Relaxed structures: WSSe

Sheets with different numbers of layers were taken from layered WSSe, stacked as in the bulk. Each sheet stands free in vacuum, and its atoms and in-plane lattice relaxed.

WSSe (Cm), relaxed in PBE+D3(BJ) (GPAW):
{"group": "Cm", "cell": {"a": 12.619, "b": 3.219, "c": 9.717, "beta": 121.71}, "sites": [["S", "2a", 0.1704, 0.5, 0.0867], ["S", "2a", 0.3303, 0, 0.4148], ["S", "2a", 0.4451, 0, 0.1376], ["Se", "2a", 0.0097, 0, 0.7479], ["Se", "2a", 0.0968, 0, 0.4706], ["Se", "2a", 0.2711, 0.5, 0.8114], ["W", "2a", 0.0048, 0, 0.0053], ["W", "2a", 0.1654, 0.5, 0.3308], ["W", "2a", 0.3315, 0, 0.6635]]}

WSSe (Cm), relaxed in LDA (SIESTA):
{"group": "Cm", "cell": {"a": 12.666, "b": 3.204, "c": 9.711, "beta": 122.09}, "sites": [["S", "2a", 0.1702, 0.5, 0.0879], ["S", "2a", 0.329, 0, 0.4151], ["S", "2a", 0.4465, 0, 0.1371], ["Se", "2a", 0.01, 0, 0.7477], ["Se", "2a", 0.0959, 0, 0.4697], ["Se", "2a", 0.2713, 0.5, 0.8115], ["W", "2a", 0.0056, 0, 0.0062], ["W", "2a", 0.1654, 0.5, 0.3305], ["W", "2a", 0.3312, 0, 0.6629]]}

A sheet of WSSe (Cm), 1 layer, relaxed in PBE+D3(BJ) (GPAW):
9
Lattice="8.508 -0.0005 0 -0.6094 3.1624 0 0 0 16.4287" pbc="T T F"
Se 3.69 0.711 6.499
Se 0.596 1.755 6.541
S 6.102 2.816 6.69
W 1.862 0.359 8.23
W 4.291 2.467 8.228
W 7.273 1.401 8.257
S 3.686 0.71 9.765
S 6.072 2.81 9.815
Se 0.63 1.761 9.945

A sheet of WSSe (Cm), 1 layer, relaxed in LDA (SIESTA):
9
Lattice="8.4479 -0.0016 0 -0.6055 3.1422 0 0 0 16.4287" pbc="T T F"
Se 3.67 0.707 6.486
Se 0.588 1.743 6.536
S 6.057 2.797 6.706
W 1.854 0.357 8.23
W 4.262 2.451 8.23
W 7.214 1.39 8.262
S 3.662 0.706 9.753
S 6.023 2.79 9.81
Se 0.629 1.751 9.957

A sheet of WSSe (Cm), 2 layers, relaxed in PBE+D3(BJ) (GPAW):
18
Lattice="8.5067 -0.0003 0 -0.6092 3.1615 0 0 0 22.6805" pbc="T T F"
Se 3.69 0.711 6.487
Se 0.592 1.754 6.53
S 6.098 2.815 6.68
W 1.864 0.359 8.215
W 7.266 1.4 8.248
W 4.289 2.466 8.218
S 3.685 0.71 9.754
S 6.066 2.808 9.808
Se 0.629 1.761 9.919
Se 0.008 0.002 12.814
Se 2.5 2.121 12.765
S 5.514 1.063 12.948
W 3.707 0.714 14.492
W 0.67 1.769 14.495
W 6.074 2.81 14.519
S 2.492 2.12 16.03
S 5.487 1.057 16.077
Se 0.043 0.008 16.207

A sheet of WSSe (Cm), 2 layers, relaxed in LDA (SIESTA):
18
Lattice="8.456 -0.0012 0 -0.6059 3.1445 0 0 0 22.6805" pbc="T T F"
Se 3.674 0.708 6.483
Se 0.583 1.743 6.533
S 6.059 2.798 6.705
W 1.857 0.358 8.224
W 4.264 2.452 8.229
W 7.213 1.39 8.261
S 3.665 0.706 9.751
S 6.022 2.791 9.814
Se 0.627 1.751 9.937
Se 2.492 2.111 12.744
Se 0.006 0.001 12.801
S 5.481 1.056 12.953
W 3.688 0.711 14.485
W 0.672 1.76 14.488
W 6.031 2.793 14.515
S 2.481 2.109 16.007
S 5.449 1.05 16.063
Se 0.048 0.009 16.21
